WNi3 (P4/mmm)

WNi3 was derived from MoPt3 (P4/mmm) by replacing Pt by Ni, then replacing Mo by W.

VASP relaxed the cell in PBEsol, with PBE PAW potentials (Ni, W_sv), a 450 eV cutoff, Gaussian smearing of 0.1 eV. A copy was also relaxed with the machine-learned potential MACE-MPA-0 and r2SCAN (GPAW).

Computing times, on virtual CPUs of a shared Intel Xeon server
Method | k-points | One run
PBEsol (VASP) | 15×15×6 | not given
r2SCAN (GPAW) | 15×15×6 | 2.4 min on 6 CPUs
OFR2 (VASP) | 15×15×6 | not given
RPA@r2SCAN (VASP) | n/a | not given
MACE-MPA-0 | n/a | under 1 s on 1 CPU
One run is the wall time to compute the 4-atom cell from scratch, at fixed geometry with those k-points, plus any analysis of its bands, orbitals and charges, which differs between methods. The RPA's time for a cell covers about twenty starts of its program, on the primitive cell and several k-meshes, which count as one run.

The properties listed below are for a state with no moment on Ni. The density of states is a broadened average over interpolated bands, and can be 20% or more from the value at the Fermi level itself.

The crystal is tetragonal (P4/mmm). Its primitive cell in extended XYZ format, in Å:
4
Lattice="2.616 0 0 0 2.616 0 0 0 6.8516" pbc="T T T"
W 0 0 0
Ni 0 0 3.426
Ni 1.308 1.308 1.818
Ni 1.308 1.308 5.033

Property | PBEsol | MACE-MPA-0 | r2SCAN
Formation energy (eV/atom) | 0.035 | 0.040 | 0.110
Volume per atom (Å³) | 11.72 | 12.20 | 11.85
Bulk modulus (GPa) | n/a | 223 | n/a
Density of states within 0.4 eV of E_F (states/eV per atom) | 1.50 | n/a | 1.44

It has no band gap in PBEsol, and the states at the Fermi level are mainly Ni d. The force field EAM has no result, as it relaxes the crystal to another structure.

At 0 K, MACE-MPA-0 finds no imaginary vibration in a supercell of 64 atoms. In PBEsol it is unstable against its elements. The RPA's numerical error is about 5 meV per atom in a crystal with a clear gap and 15 in one without, or at times three times that, so it doesn't resolve smaller differences. Its formation energies count from magnetic elements whose own energies can be 0.1 to 0.2 eV per atom off. In RPA@r2SCAN (VASP), at the PBEsol geometry and so with some strain energy, this crystal's formation energy from the elements is 0.101 eV/atom.